Relaxed structures: In2Ga2P3Sb

In In2Ga2P3Sb, every P atom was replaced by N or As. Each began in the structure of In2Ga2P3Sb, and the atoms and the lattice relaxed within its symmetry.

In2Ga2P3Sb (Amm2), relaxed in r2SCAN (our DFT code):
{"group": "Amm2", "cell": {"a": 4.102, "b": 8.285, "c": 11.781}, "sites": [["Ga", "4e", 0.5, 0.2365, 0.7445], ["In", "2a", 0, 0, 0.5154], ["In", "2a", 0, 0, 0.9984], ["P", "2b", 0.5, 0, 0.8631], ["P", "4d", 0, 0.2486, 0.1348], ["Sb", "2b", 0.5, 0, 0.3646]]}

In2Ga2P3Sb (Amm2), relaxed in PBEsol+D3(BJ) (VASP):
{"group": "Amm2", "cell": {"a": 4.042, "b": 8.177, "c": 11.612}, "sites": [["Ga", "4e", 0.5, 0.2358, 0.7442], ["In", "2a", 0, 0, 0.516], ["In", "2a", 0, 0, 0.9984], ["P", "2b", 0.5, 0, 0.8633], ["P", "4d", 0, 0.2476, 0.1349], ["Sb", "2b", 0.5, 0, 0.3641]]}

In2Ga2P3Sb (Amm2), relaxed in r2SCAN+SOC (our DFT code):
{"group": "Amm2", "cell": {"a": 4.101, "b": 8.283, "c": 11.778}, "sites": [["Ga", "4e", 0.5, 0.2366, 0.7445], ["In", "2a", 0, 0, 0.5154], ["In", "2a", 0, 0, 0.9984], ["P", "2b", 0.5, 0, 0.8631], ["P", "4d", 0, 0.2485, 0.1348], ["Sb", "2b", 0.5, 0, 0.3647]]}

In2Ga2P3Sb (Amm2), relaxed in PBE0 (VASP):
{"group": "Amm2", "cell": {"a": 4.099, "b": 8.271, "c": 11.747}, "sites": [["Ga", "4e", 0.5, 0.2368, 0.7445], ["In", "2a", 0, 0, 0.5151], ["In", "2a", 0, 0, 0.9983], ["P", "2b", 0.5, 0, 0.8636], ["P", "4d", 0, 0.2484, 0.1344], ["Sb", "2b", 0.5, 0, 0.3653]]}

In2Ga2P3Sb (Amm2), relaxed in HSE06 (our DFT code):
{"group": "Amm2", "cell": {"a": 4.106, "b": 8.288, "c": 11.77}, "sites": [["Ga", "4e", 0.5, 0.2366, 0.7445], ["In", "2a", 0, 0, 0.5152], ["In", "2a", 0, 0, 0.9984], ["P", "2b", 0.5, 0, 0.8637], ["P", "4d", 0, 0.2485, 0.1344], ["Sb", "2b", 0.5, 0, 0.365]]}

In2Ga2N3Sb (Amm2), unstable to distortion according to a learned potential, relaxed in r2SCAN (our DFT code):
{"group": "Amm2", "cell": {"a": 3.342, "b": 7.73, "c": 10.824}, "sites": [["Ga", "4e", 0.5, 0.202, 0.7389], ["In", "2a", 0, 0, 0.5412], ["In", "2a", 0, 0, 0.9981], ["N", "2b", 0.5, 0, 0.8559], ["N", "4d", 0, 0.2346, 0.642], ["Sb", "2b", 0.5, 0, 0.3431]]}

In2Ga2N3Sb (Amm2), unstable to distortion according to a learned potential, relaxed in PBEsol (our DFT code):
{"group": "Amm2", "cell": {"a": 3.333, "b": 7.744, "c": 10.669}, "sites": [["Ga", "4e", 0.5, 0.1992, 0.7393], ["In", "2a", 0, 0, 0.003], ["In", "2a", 0, 0, 0.5391], ["N", "2b", 0.5, 0, 0.8592], ["N", "4d", 0, 0.2351, 0.641], ["Sb", "2b", 0.5, 0, 0.3382]]}

In2Ga2N3Sb (Amm2), unstable to distortion according to a learned potential, relaxed in PBEsol+D3(BJ) (VASP):
{"group": "Amm2", "cell": {"a": 3.306, "b": 7.705, "c": 10.486}, "sites": [["Ga", "4e", 0.5, 0.1974, 0.7396], ["In", "2a", 0, 0, 0.0079], ["In", "2a", 0, 0, 0.5377], ["N", "2b", 0.5, 0, 0.8615], ["N", "4d", 0, 0.2369, 0.6397], ["Sb", "2b", 0.5, 0, 0.3344]]}

In2Ga2N3Sb (Amm2), unstable to distortion according to a learned potential, relaxed in r2SCAN+SOC (our DFT code):
{"group": "Amm2", "cell": {"a": 3.342, "b": 7.728, "c": 10.818}, "sites": [["Ga", "4e", 0.5, 0.2021, 0.7388], ["In", "2a", 0, 0, 0.5413], ["In", "2a", 0, 0, 0.9981], ["N", "2b", 0.5, 0, 0.8559], ["N", "4d", 0, 0.2348, 0.6419], ["Sb", "2b", 0.5, 0, 0.3432]]}

In2Ga2N3Sb (Amm2), unstable to distortion according to a learned potential, relaxed in HSE06 (our DFT code):
{"group": "Amm2", "cell": {"a": 3.339, "b": 7.73, "c": 10.778}, "sites": [["Ga", "4e", 0.5, 0.2013, 0.7387], ["In", "2a", 0, 0, 0.541], ["In", "2a", 0, 0, 0.9988], ["N", "2b", 0.5, 0, 0.8576], ["N", "4d", 0, 0.2344, 0.6413], ["Sb", "2b", 0.5, 0, 0.3425]]}

In2Ga2As3Sb (Amm2), relaxed in r2SCAN (our DFT code):
{"group": "Amm2", "cell": {"a": 4.224, "b": 8.498, "c": 12.09}, "sites": [["As", "2b", 0.5, 0, 0.8642], ["As", "4d", 0, 0.2488, 0.1343], ["Ga", "4e", 0.5, 0.2409, 0.7463], ["In", "2a", 0, 0, 0.5106], ["In", "2a", 0, 0, 0.9988], ["Sb", "2b", 0.5, 0, 0.3652]]}

In2Ga2As3Sb (Amm2), relaxed in PBEsol+D3(BJ) (VASP):
{"group": "Amm2", "cell": {"a": 4.167, "b": 8.391, "c": 11.922}, "sites": [["As", "2b", 0.5, 0, 0.8645], ["As", "4d", 0, 0.2481, 0.1344], ["Ga", "4e", 0.5, 0.2405, 0.7462], ["In", "2a", 0, 0, 0.5108], ["In", "2a", 0, 0, 0.9988], ["Sb", "2b", 0.5, 0, 0.3649]]}

In2Ga2As3Sb (Amm2), relaxed in r2SCAN+SOC (our DFT code):
{"group": "Amm2", "cell": {"a": 4.224, "b": 8.496, "c": 12.085}, "sites": [["As", "2b", 0.5, 0, 0.8643], ["As", "4d", 0, 0.2488, 0.1343], ["Ga", "4e", 0.5, 0.2409, 0.7463], ["In", "2a", 0, 0, 0.5106], ["In", "2a", 0, 0, 0.9988], ["Sb", "2b", 0.5, 0, 0.3653]]}

In2Ga2As3Sb (Amm2), relaxed in PBE0 (VASP):
{"group": "Amm2", "cell": {"a": 4.219, "b": 8.492, "c": 12.058}, "sites": [["As", "2b", 0.5, 0, 0.8647], ["As", "4d", 0, 0.2488, 0.1339], ["Ga", "4e", 0.5, 0.2407, 0.7463], ["In", "2a", 0, 0, 0.5108], ["In", "2a", 0, 0, 0.9988], ["Sb", "2b", 0.5, 0, 0.3655]]}

In2Ga2As3Sb (Amm2), relaxed in HSE06 (our DFT code):
{"group": "Amm2", "cell": {"a": 4.23, "b": 8.504, "c": 12.086}, "sites": [["As", "2b", 0.5, 0, 0.8648], ["As", "4d", 0, 0.2489, 0.134], ["Ga", "4e", 0.5, 0.241, 0.7463], ["In", "2a", 0, 0, 0.5103], ["In", "2a", 0, 0, 0.9989], ["Sb", "2b", 0.5, 0, 0.3656]]}

In2Ga2As3Sb (Amm2), held on the lattice of In2Ga2P3Sb, relaxed in r2SCAN (our DFT code):
{"group": "Amm2", "cell": {"a": 4.101, "b": 8.287, "c": 11.781}, "sites": [["As", "2b", 0.5, 0, 0.8634], ["As", "4d", 0, 0.2473, 0.1346], ["Ga", "4e", 0.5, 0.241, 0.7462], ["In", "2a", 0, 0, 0.5117], ["In", "2a", 0, 0, 0.9984], ["Sb", "2b", 0.5, 0, 0.3649]]}

In2Ga2As3Sb (Amm2), held on the lattice of In2Ga2P3Sb, relaxed in PBEsol (our DFT code):
{"group": "Amm2", "cell": {"a": 4.083, "b": 8.259, "c": 11.726}, "sites": [["As", "2b", 0.5, 0, 0.8635], ["As", "4d", 0, 0.247, 0.1345], ["Ga", "4e", 0.5, 0.2409, 0.7462], ["In", "2a", 0, 0, 0.5119], ["In", "2a", 0, 0, 0.9984], ["Sb", "2b", 0.5, 0, 0.3648]]}

In2Ga2As3Sb (Amm2), held on the lattice of In2Ga2P3Sb, relaxed in PBEsol+D3(BJ) (VASP):
{"group": "Amm2", "cell": {"a": 4.04, "b": 8.181, "c": 11.615}, "sites": [["As", "2b", 0.5, 0, 0.8628], ["As", "4d", 0, 0.2458, 0.1346], ["Ga", "4e", 0.5, 0.2414, 0.7461], ["In", "2a", 0, 0, 0.5129], ["In", "2a", 0, 0, 0.9976], ["Sb", "2b", 0.5, 0, 0.3653]]}

In2Ga2As3Sb (Amm2), held on the lattice of In2Ga2P3Sb, relaxed in r2SCAN+SOC (our DFT code):
{"group": "Amm2", "cell": {"a": 4.1, "b": 8.285, "c": 11.778}, "sites": [["As", "2b", 0.5, 0, 0.8634], ["As", "4d", 0, 0.2473, 0.1346], ["Ga", "4e", 0.5, 0.241, 0.7462], ["In", "2a", 0, 0, 0.5117], ["In", "2a", 0, 0, 0.9984], ["Sb", "2b", 0.5, 0, 0.365]]}

In2Ga2As3Sb (Amm2), held on the lattice of In2Ga2P3Sb, relaxed in HSE06 (our DFT code):
{"group": "Amm2", "cell": {"a": 4.106, "b": 8.288, "c": 11.766}, "sites": [["As", "2b", 0.5, 0, 0.864], ["As", "4d", 0, 0.2474, 0.1343], ["Ga", "4e", 0.5, 0.241, 0.7462], ["In", "2a", 0, 0, 0.5113], ["In", "2a", 0, 0, 0.9985], ["Sb", "2b", 0.5, 0, 0.3652]]}
